Relaxed structures: CaRuIrSi2

Films of CaRuIrSi2 with (100) faces were cut to different thicknesses. Each has the bulk's composition, and bare surfaces. The in-plane lattice was held at the bulk's, and all atoms relaxed.

The (100) surface of CaRuIrSi2 (I-4m2), 4.1 Å film, relaxed in r2SCAN:
10
Lattice="9.7773 0 0 0 4.1427 0 0 0 15.0596" pbc="T T F"
Si 8.517 2.071 6.388
Ru 7.446 0 6.47
Si 1.372 2.071 6.52
Ca 4.764 2.071 6.53
Ir 2.344 0 6.731
Ir 7.233 2.071 8.328
Si 6.261 0 8.54
Ca 9.652 0 8.53
Ru 2.558 2.071 8.59
Si 3.628 0 8.672

The (100) surface of CaRuIrSi2 (I-4m2), 4.1 Å film, relaxed in PBEsol:
10
Lattice="9.7358 0 0 0 4.1192 0 0 0 15.0596" pbc="T T F"
Si 8.484 2.06 6.395
Ru 7.404 0 6.499
Si 1.344 2.06 6.495
Ca 4.766 2.06 6.545
Ir 2.342 0 6.71
Ir 7.209 2.06 8.35
Ca 9.634 0 8.515
Si 6.212 0 8.564
Ru 2.536 2.06 8.56
Si 3.616 0 8.664

The (100) surface of CaRuIrSi2 (I-4m2), 4.1 Å film, relaxed in r2SCAN+SOC:
10
Lattice="9.7888 0 0 0 4.1386 0 0 0 15.0596" pbc="T T F"
Si 8.531 2.069 6.381
Ru 7.453 0 6.47
Si 1.373 2.069 6.519
Ca 4.765 2.069 6.527
Ir 2.35 0 6.737
Ir 7.245 2.069 8.322
Si 6.267 0 8.54
Ca 9.66 0 8.533
Ru 2.558 2.069 8.59
Si 3.636 0 8.678

The (100) surface of CaRuIrSi2 (I-4m2), 6.2 Å film, relaxed in r2SCAN:
15
Lattice="9.7773 0 0 0 4.1427 0 0 0 17.1191" pbc="T T F"
Si 1.323 2.071 6.43
Ca 4.825 2.071 6.409
Si 8.499 2.071 6.486
Ir 2.38 0 6.625
Ru 7.376 0 6.573
Ca 0 0 8.56
Si 3.669 0 8.56
Si 6.158 0 8.56
Ru 2.48 2.071 8.56
Ir 7.327 2.071 8.56
Ir 2.38 0 10.494
Ru 7.376 0 10.546
Si 8.499 2.071 10.633
Si 1.323 2.071 10.689
Ca 4.825 2.071 10.71

The (100) surface of CaRuIrSi2 (I-4m2), 6.2 Å film, relaxed in PBEsol:
15
Lattice="9.7358 0 0 0 4.1192 0 0 0 17.1191" pbc="T T F"
Si 1.299 2.06 6.444
Ca 4.815 2.06 6.433
Si 8.471 2.06 6.487
Ir 2.377 0 6.628
Ru 7.339 0 6.578
Si 3.666 0 8.56
Si 6.121 0 8.56
Ca 9.734 0 8.56
Ru 2.464 2.06 8.56
Ir 7.3 2.06 8.56
Ir 2.377 0 10.491
Ru 7.339 0 10.541
Si 8.471 2.06 10.632
Si 1.299 2.06 10.675
Ca 4.815 2.06 10.686

The (100) surface of CaRuIrSi2 (I-4m2), 6.2 Å film, relaxed in r2SCAN+SOC:
15
Lattice="9.7888 0 0 0 4.1386 0 0 0 17.1191" pbc="T T F"
Si 1.324 2.069 6.431
Ca 4.831 2.069 6.408
Si 8.509 2.069 6.486
Ir 2.386 0 6.626
Ru 7.385 0 6.575
Si 3.676 0 8.56
Si 6.162 0 8.56
Ca 9.785 0 8.56
Ru 2.481 2.069 8.56
Ir 7.336 2.069 8.56
Ir 2.386 0 10.493
Ru 7.385 0 10.544
Si 8.509 2.069 10.633
Si 1.324 2.069 10.688
Ca 4.831 2.069 10.711

The (100) surface of CaRuIrSi2 (I-4m2), 8.2 Å film, relaxed in r2SCAN:
20
Lattice="9.7773 0 0 0 4.1427 0 0 0 19.1787" pbc="T T F"
Si 1.347 2.071 6.407
Ca 4.838 2.071 6.388
Si 8.464 2.071 6.456
Ir 2.393 0 6.634
Ru 7.355 0 6.566
Ca 0 0 8.465
Si 3.643 0 8.593
Si 6.158 0 8.57
Ru 2.473 2.071 8.576
Ir 7.326 2.071 8.552
Ir 2.437 0 10.627
Ru 7.361 0 10.603
Si 1.269 2.071 10.609
Si 8.531 2.071 10.586
Ca 4.889 2.071 10.714
Ir 7.282 2.071 12.545
Ru 2.467 2.071 12.612
Si 3.575 0 12.723
Si 6.236 0 12.772
Ca 9.727 0 12.791

The (100) surface of CaRuIrSi2 (I-4m2), 8.2 Å film, relaxed in PBEsol:
20
Lattice="9.7358 0 0 0 4.1192 0 0 0 19.1787" pbc="T T F"
Si 1.317 2.06 6.427
Ca 4.827 2.06 6.416
Si 8.439 2.06 6.464
Ir 2.39 0 6.638
Ru 7.319 0 6.582
Ca -0.001 0 8.474
Si 3.642 0 8.596
Si 6.121 0 8.58
Ru 2.459 2.06 8.576
Ir 7.297 2.06 8.56
Ir 2.429 0 10.619
Ru 7.327 0 10.603
Si 1.253 2.06 10.599
Si 8.51 2.06 10.582
Ca 4.867 2.06 10.705
Ir 7.258 2.06 12.541
Ru 2.451 2.06 12.597
Si 3.571 0 12.715
Si 6.185 0 12.751
Ca 9.695 0 12.763

The (100) surface of CaRuIrSi2 (I-4m2), 8.2 Å film, relaxed in r2SCAN+SOC:
20
Lattice="9.7888 0 0 0 4.1386 0 0 0 19.1787" pbc="T T F"
Si 1.347 2.069 6.412
Ca 4.844 2.069 6.391
Si 8.476 2.069 6.456
Ir 2.399 0 6.635
Ru 7.366 0 6.569
Ca 9.788 0 8.47
Si 3.649 0 8.595
Si 6.162 0 8.569
Ru 2.473 2.069 8.576
Ir 7.334 2.069 8.551
Ir 2.44 0 10.627
Ru 7.367 0 10.603
Si 1.268 2.069 10.609
Si 8.544 2.069 10.584
Ca 4.893 2.069 10.709
Ir 7.294 2.069 12.544
Ru 2.471 2.069 12.61
Si 3.581 0 12.723
Si 6.242 0 12.767
Ca 9.738 0 12.787
